Tetragonal TiRuAl2 from first principles

TiRuAl2 was derived from TiAgAl2 (Pmmm; itself made from Al by substitution) by replacing Ag by Ru.

Method
Structure relaxed by r2SCAN in the program VASP. Relaxed separately: PBEsol (VASP).

Computing times, on virtual CPUs of a shared Intel Xeon server
Method | k-points | One run
r2SCAN (VASP) | 13×13×5 | not given
PBEsol (VASP) | 13×13×5 | not given
MS2 (GPAW) | 13×13×5 | 4 min on 2 CPUs
OFR2 (VASP) | 13×13×5 | not given
RPA@r2SCAN (VASP) | n/a | not given
One run is the wall time to compute the 4-atom cell from scratch, at fixed geometry with those k-points, plus any analysis of its bands, orbitals and charges, which differs between methods. The RPA's time for a cell covers about twenty starts of its program, on the primitive cell and several k-meshes, which count as one run.

The thermal expansion is from quasi-harmonic theory to first order, for the perfect crystal. Against 74 measured crystals, r2SCAN's mean coefficient was typically 10% off, and one time in ten 30% or more. PBEsol's was no worse, at 9% and 21%. The phonons were computed in supercells, with k-meshes of their own and a smearing of 0.3 eV. The learned potential's expansion is only a rough guide: typically 10% off PBEsol's, and at times a third or more. A metal's electrons add a small part, which the learned potential leaves out. The heat capacity is that of harmonic phonons and any free electrons at the static lattice, with the work of expansion. Against 65 measured crystals, the heat capacity in r2SCAN or PBEsol was typically 1.5% off, and one time in ten 5% or more.

Properties
Property | Method and value
Formation energy (eV/atom) | r2SCAN gives −0.585, PBEsol gives −0.506
Volume per atom (Å³) | r2SCAN gives 14.83, PBEsol gives 14.64
Mean linear thermal expansion coefficient at 300 K (10⁻⁶/K) | r2SCAN gives 7.29, PBEsol gives 7.86
Heat capacity at constant pressure at 300 K (J/(K·mol of atoms)) | r2SCAN gives 22.8, PBEsol gives 23.0

It has no band gap in r2SCAN, and the states at the Fermi level are mainly Ti d and Ru d.

Stability
At 0 K, r2SCAN finds no imaginary vibration at the zone centre. The RPA's numerical error is about 5 meV per atom in a crystal with a clear gap and 15 in one without, or at times three times that, so it doesn't resolve smaller differences. In RPA@r2SCAN (VASP), at the r2SCAN geometry, this crystal's formation energy from the elements is −0.511 eV/atom.

Structure
data_TiRuAl2
_symmetry_space_group_name_H-M 'P4/mmm'
_symmetry_Int_Tables_number 123
_cell_length_a 2.996
_cell_length_b 2.996
_cell_length_c 6.607
_cell_angle_alpha 90
_cell_angle_beta 90
_cell_angle_gamma 90
loop_
_atom_site_label
_atom_site_fract_x
_atom_site_fract_y
_atom_site_fract_z
Al1 0.5 0.5 0.2117
Ti1 0 0 0.5
Ru1 0 0 0